Relaxed structures: TaNbN2

Biaxial strain was applied to TaNbN2 in the (001) plane. Positive strain is tensile. Indices refer to the conventional cell of the ordered crystal (Pm). On the hexagonal axes of the simpler crystal in which Nb and Ta aren't told apart, (001) is of the type {10-10}. The atoms and the rest of the lattice relaxed, so that the only stress is the imposed one.

TaNbN2 (Pm), -2% biaxial strain in the (001) plane, relaxed in PBE (VASP):
{"group": "Pm", "cell": {"a": 5.794, "b": 2.833, "c": 7.904, "beta": 100.59}, "sites": [["N", "1a", 0.0562, 0, 0.2247], ["N", "1a", 0.2245, 0, 0.8884], ["N", "1a", 0.389, 0, 0.5561], ["N", "1a", 0.5562, 0, 0.2251], ["N", "1a", 0.7197, 0, 0.8884], ["N", "1a", 0.8884, 0, 0.5534], ["Nb", "1b", 0.278, 0.5, 0.1112], ["Nb", "1b", 0.7775, 0.5, 0.1111], ["Nb", "1b", 0.9443, 0.5, 0.7772], ["Ta", "1b", 0.1104, 0.5, 0.4431], ["Ta", "1b", 0.4445, 0.5, 0.778], ["Ta", "1b", 0.6112, 0.5, 0.4434]]}

TaNbN2 (Pm), -1% biaxial strain in the (001) plane, relaxed in PBE (VASP):
{"group": "Pm", "cell": {"a": 5.853, "b": 2.862, "c": 7.863, "beta": 100.73}, "sites": [["N", "1a", 0.0561, 0, 0.2244], ["N", "1a", 0.2246, 0, 0.8881], ["N", "1a", 0.3889, 0, 0.5559], ["N", "1a", 0.5562, 0, 0.2248], ["N", "1a", 0.7194, 0, 0.8881], ["N", "1a", 0.8884, 0, 0.5531], ["Nb", "1b", 0.2781, 0.5, 0.1114], ["Nb", "1b", 0.7776, 0.5, 0.1113], ["Nb", "1b", 0.9444, 0.5, 0.7774], ["Ta", "1b", 0.1105, 0.5, 0.4434], ["Ta", "1b", 0.4446, 0.5, 0.7783], ["Ta", "1b", 0.6113, 0.5, 0.4437]]}

TaNbN2 (Pm), +1% biaxial strain in the (001) plane, relaxed in PBE (VASP):
{"group": "Pm", "cell": {"a": 5.972, "b": 2.92, "c": 7.782, "beta": 101.06}, "sites": [["N", "1a", 0.0562, 0, 0.2242], ["N", "1a", 0.2249, 0, 0.8877], ["N", "1a", 0.3889, 0, 0.5556], ["N", "1a", 0.556, 0, 0.2247], ["N", "1a", 0.719, 0, 0.8877], ["N", "1a", 0.8883, 0, 0.5528], ["Nb", "1b", 0.2782, 0.5, 0.1116], ["Nb", "1b", 0.7776, 0.5, 0.1115], ["Nb", "1b", 0.9444, 0.5, 0.7777], ["Ta", "1b", 0.1104, 0.5, 0.4437], ["Ta", "1b", 0.4447, 0.5, 0.7787], ["Ta", "1b", 0.6115, 0.5, 0.444]]}

TaNbN2 (Pm), +2% biaxial strain in the (001) plane, relaxed in PBE (VASP):
{"group": "Pm", "cell": {"a": 6.031, "b": 2.949, "c": 7.747, "beta": 101.22}, "sites": [["N", "1a", 0.0562, 0, 0.2241], ["N", "1a", 0.2251, 0, 0.8876], ["N", "1a", 0.3889, 0, 0.5556], ["N", "1a", 0.556, 0, 0.2247], ["N", "1a", 0.7187, 0, 0.8877], ["N", "1a", 0.8883, 0, 0.5527], ["Nb", "1b", 0.2783, 0.5, 0.1116], ["Nb", "1b", 0.7775, 0.5, 0.1115], ["Nb", "1b", 0.9445, 0.5, 0.7777], ["Ta", "1b", 0.1104, 0.5, 0.4437], ["Ta", "1b", 0.4447, 0.5, 0.7789], ["Ta", "1b", 0.6115, 0.5, 0.444]]}

TaNbN2 (Pm), +2% biaxial strain in the (001) plane, other dimensions held, relaxed in PBE (VASP):
{"group": "Pm", "cell": {"a": 6.031, "b": 2.949, "c": 7.827, "beta": 101.1}, "sites": [["N", "1a", 0.0563, 0, 0.2244], ["N", "1a", 0.2252, 0, 0.8877], ["N", "1a", 0.3889, 0, 0.5557], ["N", "1a", 0.5561, 0, 0.225], ["N", "1a", 0.7187, 0, 0.8877], ["N", "1a", 0.8882, 0, 0.5526], ["Nb", "1b", 0.2783, 0.5, 0.1117], ["Nb", "1b", 0.7775, 0.5, 0.1115], ["Nb", "1b", 0.9444, 0.5, 0.7775], ["Ta", "1b", 0.1104, 0.5, 0.4435], ["Ta", "1b", 0.4446, 0.5, 0.7787], ["Ta", "1b", 0.6115, 0.5, 0.4439]]}
